Relaxed structures: In4GaP4As

In In4GaP4As at 1 GPa, every Ga atom was replaced by B or Al. Each began in the structure of In4GaP4As, and the atoms and the lattice relaxed at 1 GPa within its symmetry.

In4GaP4As (I-4m2), at 1 GPa, relaxed in r2SCAN (our DFT code):
{"group": "I-4m2", "cell": {"a": 4.115, "c": 29.245}, "sites": [["As", "2c", 0, 0.5, 0.25], ["Ga", "2b", 0, 0, 0.5], ["In", "4e", 0, 0, 0.0941], ["In", "4e", 0, 0, 0.3042], ["P", "4f", 0, 0.5, 0.043], ["P", "4f", 0, 0.5, 0.645]]}

In4GaP4As (I-4m2), at 1 GPa, relaxed in rMS-RPBEl (VASP):
{"group": "I-4m2", "cell": {"a": 4.14, "c": 29.471}, "sites": [["As", "2c", 0, 0.5, 0.25], ["Ga", "2b", 0, 0, 0.5], ["In", "4e", 0, 0, 0.0944], ["In", "4e", 0, 0, 0.3041], ["P", "4f", 0, 0.5, 0.0433], ["P", "4f", 0, 0.5, 0.6451]]}

In4GaP4As (I-4m2), at 1 GPa, relaxed in r2SCAN+SOC (our DFT code):
{"group": "I-4m2", "cell": {"a": 4.114, "c": 29.237}, "sites": [["As", "2c", 0, 0.5, 0.25], ["Ga", "2b", 0, 0, 0.5], ["In", "4e", 0, 0, 0.0941], ["In", "4e", 0, 0, 0.3042], ["P", "4f", 0, 0.5, 0.043], ["P", "4f", 0, 0.5, 0.645]]}

In4GaP4As (I-4m2), at 1 GPa, relaxed in HISS (our DFT code):
{"group": "I-4m2", "cell": {"a": 4.086, "c": 29.093}, "sites": [["As", "2c", 0, 0.5, 0.25], ["Ga", "2b", 0, 0, 0.5], ["In", "4e", 0, 0, 0.0944], ["In", "4e", 0, 0, 0.3041], ["P", "4f", 0, 0.5, 0.0433], ["P", "4f", 0, 0.5, 0.6451]]}

In4BP4As (I-4m2), at 1 GPa, relaxed in r2SCAN (our DFT code):
{"group": "I-4m2", "cell": {"a": 3.946, "c": 29.25}, "sites": [["As", "2c", 0, 0.5, 0.25], ["B", "2b", 0, 0, 0.5], ["In", "4e", 0, 0, 0.0877], ["In", "4e", 0, 0, 0.3063], ["P", "4f", 0, 0.5, 0.034], ["P", "4f", 0, 0.5, 0.6407]]}

In4BP4As (I-4m2), at 1 GPa, relaxed in PBEsol (our DFT code):
{"group": "I-4m2", "cell": {"a": 3.925, "c": 29.046}, "sites": [["As", "2c", 0, 0.5, 0.25], ["B", "2b", 0, 0, 0.5], ["In", "4e", 0, 0, 0.087], ["In", "4e", 0, 0, 0.3067], ["P", "4f", 0, 0.5, 0.033], ["P", "4f", 0, 0.5, 0.6401]]}

In4BP4As (I-4m2), at 1 GPa, relaxed in HISS (our DFT code):
{"group": "I-4m2", "cell": {"a": 3.912, "c": 29.135}, "sites": [["As", "2c", 0, 0.5, 0.25], ["B", "2b", 0, 0, 0.5], ["In", "4e", 0, 0, 0.0881], ["In", "4e", 0, 0, 0.3062], ["P", "4f", 0, 0.5, 0.0344], ["P", "4f", 0, 0.5, 0.6409]]}

In4BP4As (I-4m2), at 1 GPa, relaxed in HSE06 (our DFT code):
{"group": "I-4m2", "cell": {"a": 3.933, "c": 29.288}, "sites": [["As", "2c", 0, 0.5, 0.25], ["B", "2b", 0, 0, 0.5], ["In", "4e", 0, 0, 0.0877], ["In", "4e", 0, 0, 0.3064], ["P", "4f", 0, 0.5, 0.034], ["P", "4f", 0, 0.5, 0.6406]]}

In4AlP4As (I-4m2), at 1 GPa, relaxed in r2SCAN (our DFT code):
{"group": "I-4m2", "cell": {"a": 4.121, "c": 29.16}, "sites": [["Al", "2b", 0, 0, 0.5], ["As", "2c", 0, 0.5, 0.25], ["In", "4e", 0, 0, 0.0939], ["In", "4e", 0, 0, 0.3042], ["P", "4f", 0, 0.5, 0.0425], ["P", "4f", 0, 0.5, 0.6448]]}

In4AlP4As (I-4m2), at 1 GPa, relaxed in PBEsol (our DFT code):
{"group": "I-4m2", "cell": {"a": 4.108, "c": 28.986}, "sites": [["Al", "2b", 0, 0, 0.5], ["As", "2c", 0, 0.5, 0.25], ["In", "4e", 0, 0, 0.0939], ["In", "4e", 0, 0, 0.3044], ["P", "4f", 0, 0.5, 0.0426], ["P", "4f", 0, 0.5, 0.6448]]}

In4AlP4As (I-4m2), at 1 GPa, relaxed in rMS-RPBEl (VASP):
{"group": "I-4m2", "cell": {"a": 4.144, "c": 29.377}, "sites": [["Al", "2b", 0, 0, 0.5], ["As", "2c", 0, 0.5, 0.25], ["In", "4e", 0, 0, 0.0939], ["In", "4e", 0, 0, 0.3043], ["P", "4f", 0, 0.5, 0.0426], ["P", "4f", 0, 0.5, 0.6448]]}

In4AlP4As (I-4m2), at 1 GPa, relaxed in r2SCAN+SOC (our DFT code):
{"group": "I-4m2", "cell": {"a": 4.12, "c": 29.152}, "sites": [["Al", "2b", 0, 0, 0.5], ["As", "2c", 0, 0.5, 0.25], ["In", "4e", 0, 0, 0.0939], ["In", "4e", 0, 0, 0.3042], ["P", "4f", 0, 0.5, 0.0425], ["P", "4f", 0, 0.5, 0.6448]]}

In4AlP4As (I-4m2), at 1 GPa, relaxed in HISS (our DFT code):
{"group": "I-4m2", "cell": {"a": 4.094, "c": 29.001}, "sites": [["Al", "2b", 0, 0, 0.5], ["As", "2c", 0, 0.5, 0.25], ["In", "4e", 0, 0, 0.0942], ["In", "4e", 0, 0, 0.3041], ["P", "4f", 0, 0.5, 0.0429], ["P", "4f", 0, 0.5, 0.645]]}

In4AlP4As (I-4m2), at 1 GPa, relaxed in HSE06 (our DFT code):
{"group": "I-4m2", "cell": {"a": 4.117, "c": 29.162}, "sites": [["Al", "2b", 0, 0, 0.5], ["As", "2c", 0, 0.5, 0.25], ["In", "4e", 0, 0, 0.0939], ["In", "4e", 0, 0, 0.3043], ["P", "4f", 0, 0.5, 0.0426], ["P", "4f", 0, 0.5, 0.6448]]}
